Crystal record: Co5NiCu (I4mm)

The starting structure is that of Co (Fm-3m), with 1/7 of the Co replaced by Ni and 1/7 of the Co replaced by Cu in one ordered arrangement.

The DFT code relaxed the cell in PBEsol, with the DFT code's soft PAW datasets, plane waves to 420 eV, Gaussian smearing of 0.1 eV. A copy was also relaxed with the machine-learned potential PET-OMat-S and r2SCAN.

Computing times, on virtual CPUs of a shared AMD EPYC server
Method | k-points | One run
PBEsol | 16×16×16 | 4.1 min on 2 CPUs
r2SCAN | 16×16×16 | 3.4 min on 2 CPUs
PET-OMat-S | n/a | 1.4 s on 1 CPU
PBEsol+DMFT (w2dynamics) | 14×14×14 | not given
One run is the wall time to compute the 7-atom cell from scratch, at fixed geometry with those k-points, plus any analysis of its bands, orbitals and charges, which differs between methods. DMFT's k-points and times are for primitive cells, which can have fewer atoms, and one run covers its bands and all the iterations of its loop.

The density of states is a broadened average over interpolated bands, and can be 20% or more from the value at the Fermi level itself. The spins were started parallel, and another order may lie lower.

Tetragonal, I4mm (No. 107), with a = 2.448 Å, c = 24.610 Å
Co 2a (0, 0, 0.5739), 2a (0, 0, 0.7159), 2a (0, 0, 0.2852), 2a (0, 0, 0.8563), 2a (0, 0, 0.4251)
Ni 2a (0, 0, 0.1440)
Cu 2a (0, 0, 0.9996)

At 0 K, PET-OMat-S finds no imaginary vibration at the zone centre. In PBEsol it is unstable against its elements.

Property | PBEsol | PET-OMat-S | r2SCAN
Formation energy (eV/atom) | 0.058 | 0.055 | 0.030
Spin moment per atom (μB) | 1.23 | n/a | 1.42
Volume per atom (Å³) | 10.53 | 10.99 | 10.91
Bulk modulus (GPa) | n/a | 172 | n/a
Density of states at E_F (states/eV per atom) | 1.03 | n/a | 0.74

It has no band gap in PBEsol, and the states at the Fermi level are mainly Co d. Dynamical mean-field theory (PBEsol+DMFT in w2dynamics; U = 7.3 eV and J = 0.88 eV on Co d; U = 8.5 eV and J = 0.93 eV on Ni d) describes the paramagnet at 600 K. Such results depend on U and J. The paramagnet is a metal whose quasiparticles are damped, so its mass enhancement is rough. It has a mass enhancement of 2.4 and unscreened d moments of up to 1.1 μB.